Relaxed structures: Ta3Nb3Pt2

In Ta3Nb3Pt2, every Ta atom was replaced by Ti or V. Each began in the structure of Ta3Nb3Pt2, and the atoms and the lattice relaxed within its symmetry.

Ta3Nb3Pt2 (Pmm2), relaxed in SOGGA (VASP):
{"group": "Pmm2", "cell": {"a": 5.087, "b": 5.15, "c": 5.121}, "sites": [["Nb", "1a", 0, 0, 0.4969], ["Nb", "2f", 0.2508, 0.5, 0.7464], ["Pt", "1b", 0, 0.5, 0.2439], ["Pt", "1c", 0.5, 0, 0.7535], ["Ta", "1a", 0, 0, 0.9998], ["Ta", "2h", 0.5, 0.2494, 0.2505]]}

Ta3Nb3Pt2 (Pmm2), relaxed in LDA (VASP):
{"group": "Pmm2", "cell": {"a": 5.093, "b": 5.139, "c": 5.118}, "sites": [["Nb", "1a", 0, 0, 0.4969], ["Nb", "2f", 0.2507, 0.5, 0.7459], ["Pt", "1b", 0, 0.5, 0.2428], ["Pt", "1c", 0.5, 0, 0.7549], ["Ta", "1a", 0, 0, 0.9999], ["Ta", "2h", 0.5, 0.2493, 0.2509]]}

Ta3Nb3Pt2 (Pmm2), relaxed in r2SCAN+D3(BJ)-ATM (our DFT code):
{"group": "Pmm2", "cell": {"a": 5.124, "b": 5.184, "c": 5.158}, "sites": [["Nb", "1a", 0, 0, 0.4969], ["Nb", "2f", 0.2508, 0.5, 0.7457], ["Pt", "1b", 0, 0.5, 0.2421], ["Pt", "1c", 0.5, 0, 0.7554], ["Ta", "1a", 0, 0, 0], ["Ta", "2h", 0.5, 0.2493, 0.251]]}

Ti3Nb3Pt2 (Pmm2), relaxed in SOGGA (VASP):
{"group": "Pmm2", "cell": {"a": 5.039, "b": 5.065, "c": 5.029}, "sites": [["Nb", "1a", 0, 0, 0.5023], ["Nb", "2h", 0.5, 0.2503, 0.2484], ["Pt", "1b", 0, 0.5, 0.2506], ["Pt", "1c", 0.5, 0, 0.7532], ["Ti", "1a", 0, 0, 0.0011], ["Ti", "2f", 0.2495, 0.5, 0.754]]}

Ti3Nb3Pt2 (Pmm2), relaxed in LDA (VASP):
{"group": "Pmm2", "cell": {"a": 5.024, "b": 5.073, "c": 5.018}, "sites": [["Nb", "1a", 0, 0, 0.5029], ["Nb", "2h", 0.5, 0.2504, 0.2484], ["Pt", "1b", 0, 0.5, 0.2493], ["Pt", "1c", 0.5, 0, 0.7541], ["Ti", "1a", 0, 0, 0.0013], ["Ti", "2f", 0.2493, 0.5, 0.7538]]}

Ti3Nb3Pt2 (Pmm2), relaxed in r2SCAN+D3(BJ)-ATM (our DFT code):
{"group": "Pmm2", "cell": {"a": 5.09, "b": 5.096, "c": 5.068}, "sites": [["Nb", "1a", 0, 0, 0.5025], ["Nb", "2h", 0.5, 0.2504, 0.2481], ["Pt", "1b", 0, 0.5, 0.2506], ["Pt", "1c", 0.5, 0, 0.7533], ["Ti", "1a", 0, 0, 0.0011], ["Ti", "2f", 0.2494, 0.5, 0.7541]]}

Ti3Nb3Pt2 (Pmm2), relaxed in HSE06 (our DFT code):
{"group": "Pmm2", "cell": {"a": 5.086, "b": 5.093, "c": 5.07}, "sites": [["Nb", "1a", 0, 0, 0.4975], ["Nb", "2f", 0.2501, 0.5, 0.7527], ["Pt", "1b", 0, 0.5, 0.2478], ["Pt", "1c", 0.5, 0, 0.7481], ["Ti", "1a", 0, 0, 0.9984], ["Ti", "2h", 0.5, 0.2493, 0.2454]]}

V3Nb3Pt2 (Pmm2), relaxed in PBEsol (our DFT code):
{"group": "Pmm2", "cell": {"a": 4.936, "b": 5.007, "c": 4.945}, "sites": [["Nb", "1a", 0, 0, 0.5068], ["Nb", "2h", 0.5, 0.2513, 0.2467], ["Pt", "1b", 0, 0.5, 0.2465], ["Pt", "1c", 0.5, 0, 0.754], ["V", "1a", 0, 0, 0.0026], ["V", "2f", 0.2486, 0.5, 0.7544]]}

V3Nb3Pt2 (Pmm2), relaxed in r2SCAN+D3(BJ)-ATM (our DFT code):
{"group": "Pmm2", "cell": {"a": 4.961, "b": 5.024, "c": 4.968}, "sites": [["Nb", "1a", 0, 0, 0.5077], ["Nb", "2h", 0.5, 0.2514, 0.2462], ["Pt", "1b", 0, 0.5, 0.2465], ["Pt", "1c", 0.5, 0, 0.7536], ["V", "1a", 0, 0, 0.0025], ["V", "2f", 0.2481, 0.5, 0.7547]]}

V3Nb3Pt2 (Pmm2), relaxed in HSE06 (our DFT code):
{"group": "Pmm2", "cell": {"a": 4.957, "b": 5.003, "c": 4.975}, "sites": [["Nb", "1a", 0, 0, 0.509], ["Nb", "2h", 0.5, 0.2515, 0.2467], ["Pt", "1b", 0, 0.5, 0.2456], ["Pt", "1c", 0.5, 0, 0.7545], ["V", "1a", 0, 0, 0.0002], ["V", "2f", 0.2451, 0.5, 0.7548]]}

V3Nb3Pt2 (Pmm2), held on the lattice of Ta3Nb3Pt2, spin-polarized, relaxed in r2SCAN (our DFT code):
{"group": "Pmm2", "cell": {"a": 5.135, "b": 5.196, "c": 5.171}, "sites": [["Nb", "1a", 0, 0, 0.4935], ["Nb", "2f", 0.2495, 0.5, 0.7595], ["Pt", "1b", 0, 0.5, 0.2527], ["Pt", "1c", 0.5, 0, 0.7486], ["V", "1a", 0, 0, 0.9934], ["V", "2h", 0.5, 0.2516, 0.2403]]}

V3Nb3Pt2 (Pmm2), held on the lattice of Ta3Nb3Pt2, spin-polarized, relaxed in PBEsol (our DFT code):
{"group": "Pmm2", "cell": {"a": 5.102, "b": 5.163, "c": 5.135}, "sites": [["Nb", "1a", 0, 0, 0.4928], ["Nb", "2f", 0.2507, 0.5, 0.7563], ["Pt", "1b", 0, 0.5, 0.2495], ["Pt", "1c", 0.5, 0, 0.751], ["V", "1a", 0, 0, 0.9975], ["V", "2h", 0.5, 0.246, 0.2422]]}

V3Nb3Pt2 (Pmm2), held on the lattice of Ta3Nb3Pt2, spin-polarized, relaxed in r2SCAN+D3(BJ)-ATM (our DFT code):
{"group": "Pmm2", "cell": {"a": 5.124, "b": 5.184, "c": 5.158}, "sites": [["Nb", "1a", 0, 0, 0.4938], ["Nb", "2f", 0.2495, 0.5, 0.759], ["Pt", "1b", 0, 0.5, 0.2523], ["Pt", "1c", 0.5, 0, 0.7491], ["V", "1a", 0, 0, 0.9939], ["V", "2h", 0.5, 0.2513, 0.2404]]}

V3Nb3Pt2 (Pmm2), held on the lattice of Ta3Nb3Pt2, spin-polarized, relaxed in HSE06 (our DFT code):
{"group": "Pmm2", "cell": {"a": 5.113, "b": 5.195, "c": 5.162}, "sites": [["Nb", "1a", 0, 0, 0.4932], ["Nb", "2f", 0.2495, 0.5, 0.7624], ["Pt", "1b", 0, 0.5, 0.2557], ["Pt", "1c", 0.5, 0, 0.7429], ["V", "1a", 0, 0, 0.9906], ["V", "2h", 0.5, 0.2521, 0.2403]]}
